Relaxed structures: NbW3S8

A uniaxial stress strained NbW3S8 along [001]. Positive strain is tensile. Indices refer to the conventional cell of the ordered crystal (Pmm2). On the hexagonal axes of the simpler crystal in which Nb and W aren't told apart, [001] is of the type <10-10>. The atoms and the rest of the lattice relaxed, so that the only stress is the imposed one.

NbW3S8 (Pmm2), -2.4% uniaxial strain along [001], relaxed in PBE+D3(BJ) (VASP):
{"group": "Pmm2", "cell": {"a": 3.209, "b": 12.006, "c": 5.4}, "sites": [["Nb", "1c", 0.5, 0, 0.6702], ["S", "2g", 0, 0.1336, 0.8341], ["S", "2g", 0, 0.3693, 0.1695], ["S", "2h", 0.5, 0.1307, 0.3263], ["S", "2h", 0.5, 0.3693, 0.6696], ["W", "1a", 0, 0, 0.1623], ["W", "1b", 0, 0.5, 0.8343], ["W", "1d", 0.5, 0.5, 0.3343]]}

NbW3S8 (Pmm2), -1.2% uniaxial strain along [001], relaxed in PBE+D3(BJ) (VASP):
{"group": "Pmm2", "cell": {"a": 3.2, "b": 11.992, "c": 5.467}, "sites": [["Nb", "1c", 0.5, 0, 0.6706], ["S", "2g", 0, 0.1332, 0.8362], ["S", "2g", 0, 0.3696, 0.1677], ["S", "2h", 0.5, 0.1305, 0.3279], ["S", "2h", 0.5, 0.3696, 0.6678], ["W", "1a", 0, 0, 0.1632], ["W", "1b", 0, 0.5, 0.8335], ["W", "1d", 0.5, 0.5, 0.3335]]}

NbW3S8 (Pmm2), +1.2% uniaxial strain along [001], relaxed in PBE+D3(BJ) (VASP):
{"group": "Pmm2", "cell": {"a": 3.183, "b": 11.964, "c": 5.599}, "sites": [["Nb", "1c", 0.5, 0, 0.671], ["S", "2g", 0, 0.1326, 0.8391], ["S", "2g", 0, 0.3702, 0.1654], ["S", "2h", 0.5, 0.1298, 0.3299], ["S", "2h", 0.5, 0.3702, 0.6654], ["W", "1a", 0, 0, 0.1634], ["W", "1b", 0, 0.5, 0.833], ["W", "1d", 0.5, 0.5, 0.3329]]}

NbW3S8 (Pmm2), +2.4% uniaxial strain along [001], relaxed in PBE+D3(BJ) (VASP):
{"group": "Pmm2", "cell": {"a": 3.176, "b": 11.951, "c": 5.666}, "sites": [["Nb", "1c", 0.5, 0, 0.6719], ["S", "2g", 0, 0.1323, 0.8411], ["S", "2g", 0, 0.3705, 0.1637], ["S", "2h", 0.5, 0.1294, 0.3314], ["S", "2h", 0.5, 0.3705, 0.6637], ["W", "1a", 0, 0, 0.1641], ["W", "1b", 0, 0.5, 0.832], ["W", "1d", 0.5, 0.5, 0.332]]}

NbW3S8 (Pmm2), +2.4% uniaxial strain along [001], other dimensions held, relaxed in PBE+D3(BJ) (VASP):
{"group": "Pmm2", "cell": {"a": 3.191, "b": 11.984, "c": 5.666}, "sites": [["Nb", "1c", 0.5, 0, 0.6717], ["S", "2g", 0, 0.1317, 0.8407], ["S", "2g", 0, 0.371, 0.1641], ["S", "2h", 0.5, 0.1289, 0.3309], ["S", "2h", 0.5, 0.371, 0.6642], ["W", "1a", 0, 0, 0.164], ["W", "1b", 0, 0.5, 0.8322], ["W", "1d", 0.5, 0.5, 0.3322]]}
